Relaxed structures: GaAs

One point defect at a time was put into GaAs: Ga-on-As antisite; Ga vacancy; Cu interstitial. The perfect cell has 36 atoms. Its lattice was held, and the atoms relaxed.

GaAs (P3m1), relaxed in PBE (GPAW):
{"group": "P3m1", "cell": {"a": 4.066, "c": 6.698}, "sites": [["As", "1b", "1/3", "2/3", 0.8745], ["As", "1c", "2/3", "1/3", 0.3747], ["Ga", "1b", "1/3", "2/3", 0.5004], ["Ga", "1c", "2/3", "1/3", 0.0004]]}

A neutral Ga-on-As antisite in GaAs (P3m1), 36-atom cell, relaxed in PBE (GPAW):
{"group": "R3m", "cell": {"a": 12.199, "c": 20.094}, "sites": [["As", "3a", 0, 0, 0.4031], ["As", "3a", 0, 0, 0.7356], ["As", "9b", 0.1093, 0.5546, 0.9045], ["As", "9b", 0.1107, 0.2215, 0.9005], ["As", "9b", 0.1108, 0.5554, 0.236], ["As", "18c", 0.0009, 0.3355, 0.7358], ["Ga", "3a", 0, 0, 0.0665], ["Ga", "3a", 0, 0, 0.2784], ["Ga", "3a", 0, 0, 0.611], ["Ga", "3a", 0, 0, 0.9454], ["Ga", "9b", 0.1097, 0.2194, 0.1139], ["Ga", "9b", 0.1097, 0.5549, 0.443], ["Ga", "9b", 0.1108, 0.5554, 0.1114], ["Ga", "18c", 0.0008, 0.3317, 0.9446]]}

A neutral Ga vacancy in GaAs (P3m1), 36-atom cell, spin-polarized, relaxed in PBE (GPAW):
{"group": "R3m", "cell": {"a": 12.199, "c": 20.094}, "sites": [["As", "3a", 0, 0, 0.0533], ["As", "3a", 0, 0, 0.4034], ["As", "3a", 0, 0, 0.7367], ["As", "9b", 0.105, 0.21, 0.9042], ["As", "9b", 0.1104, 0.2208, 0.2354], ["As", "9b", 0.1109, 0.5555, 0.2365], ["As", "18c", 0.0007, 0.3325, 0.0699], ["Ga", "3a", 0, 0, 0.2788], ["Ga", "3a", 0, 0, 0.6123], ["Ga", "9b", 0.1052, 0.2104, 0.1096], ["Ga", "9b", 0.11, 0.555, 0.4467], ["Ga", "9b", 0.1108, 0.5554, 0.1117], ["Ga", "18c", 0.0008, 0.33, 0.9448]]}

A neutral Cu interstitial in GaAs (P3m1), 36-atom cell, relaxed in PBE (GPAW):
{"group": "R3m", "cell": {"a": 12.199, "c": 20.094}, "sites": [["As", "9b", 0.104, 0.552, 0.9553], ["As", "9b", 0.1098, 0.2196, 0.9559], ["As", "9b", 0.1107, 0.5553, 0.2892], ["As", "9b", 0.2217, 0.1109, 0.7911], ["As", "9b", 0.2218, 0.1109, 0.1231], ["As", "9b", 0.222, 0.4441, 0.1233], ["Cu", "3a", 0, 0, 0.29], ["Ga", "9b", 0.1102, 0.5551, 0.498], ["Ga", "9b", 0.1107, 0.2214, 0.4975], ["Ga", "9b", 0.1108, 0.2215, 0.1642], ["Ga", "9b", 0.2147, 0.1074, 0.6673], ["Ga", "9b", 0.2189, 0.4379, 0.9995], ["Ga", "9b", 0.2221, 0.4443, 0.6654]]}
